Relaxed structures: CaF2

In CaF2, every Ca atom was replaced by Mg, Ge or Ba. Each began in the structure of CaF2, and the atoms and the lattice relaxed within its symmetry.

MgF2 (Pnma), unstable to distortion according to a learned potential, relaxed in PBE (GPAW):
{"group": "Pnma", "cell": {"a": 5.145, "b": 3.456, "c": 7.353}, "sites": [["F", "4c", 0.0447, 0.25, 0.3766], ["F", "4c", 0.105, 0.75, 0.1183], ["Mg", "4c", 0.2317, 0.75, 0.4267]]}

GeF2 (Pnma), unstable to distortion according to a learned potential, relaxed in PBE (GPAW):
{"group": "Pnma", "cell": {"a": 6.793, "b": 3.488, "c": 8.57}, "sites": [["F", "4c", 0.0485, 0.75, 0.6173], ["F", "4c", 0.1597, 0.75, 0.0471], ["Ge", "4c", 0.2253, 0.75, 0.4463]]}

BaF2 (Pnma), relaxed in PBE (GPAW):
{"group": "Pnma", "cell": {"a": 6.811, "b": 4.115, "c": 8.016}, "sites": [["Ba", "4c", 0.2496, 0.25, 0.8882], ["F", "4c", 0.0239, 0.75, 0.6647], ["F", "4c", 0.1412, 0.75, 0.0723]]}
